Computed properties of MgZn5S5Se (Cm)

The starting structure is that of ZnS (F-43m), with 1/6 of the S replaced by Se and 1/6 of the Zn replaced by Mg in one ordered arrangement.

Structure relaxed by r2SCAN in our DFT code. Also run on that structure: the hybrid HSE06 (VASP). Relaxed separately: PBEsol (our DFT code).

Computing times, on virtual CPUs of a shared Intel Xeon server
Method | k-points | One run
r2SCAN (our DFT code) | 6×3×6 | 2.7 min on 1 CPU
r2SCAN (VASP) | 6×3×6 | not given
PBEsol (our DFT code) | 6×3×6 | 95 s on 1 CPU
LAK (VASP) | 6×3×6 | not given
MVS (VASP) | 6×3×6 | not given
B3PW91 (VASP) | 4×2×4 | not given
HSE06 (VASP) | 4×2×4 | not given
One run is the wall time to compute the 12-atom cell from scratch, at fixed geometry with those k-points, plus any analysis of its bands, orbitals and charges, which differs between methods.

The formation energy's elemental references include the S8 molecule.

Property | r2SCAN | HSE06 | PBEsol
Band gap (eV) | 2.59 | 3.20 | 1.96
Formation energy (eV/atom) | −1.069 | n/a | −0.887
Volume per atom (Å³) | 20.57 | n/a | 20.24
Bulk modulus (GPa) | n/a | n/a | 72
Harmonic-mean electron mass (m_e) | 0.194 | n/a | 0.165
Harmonic-mean hole mass (m_e) | 0.45 | n/a | 0.39

In r2SCAN the gap is direct; the valence edge is mainly Se p and S p; the conduction edge is mainly Zn s and S s.

At 0 K, r2SCAN finds no imaginary vibration at the zone centre.

data_MgZn5S5Se
_symmetry_space_group_name_H-M 'Cm'
_symmetry_Int_Tables_number 8
_cell_length_a 16.894
_cell_length_b 3.875
_cell_length_c 7.747
_cell_angle_alpha 90
_cell_angle_beta 103.2
_cell_angle_gamma 90
loop_
_atom_site_label
_atom_site_fract_x
_atom_site_fract_y
_atom_site_fract_z
Mg1 0.671 0 0.8266
S1 0.2588 0 0.8768
S2 0.2501 0 0.3791
S3 0.9131 0 0.2123
S4 0.9173 0 0.7034
S5 0.5804 0 0.5339
Zn1 0.9913 0 0.9994
Zn2 0.9996 0 0.4958
Zn3 0.6684 0 0.3415
Zn4 0.337 0 0.6635
Zn5 0.3328 0 0.1722
Se1 0.5802 0 0.0455

Mg has 3 S at 2.42 to 2.43 and 1 Se at 2.53 Å.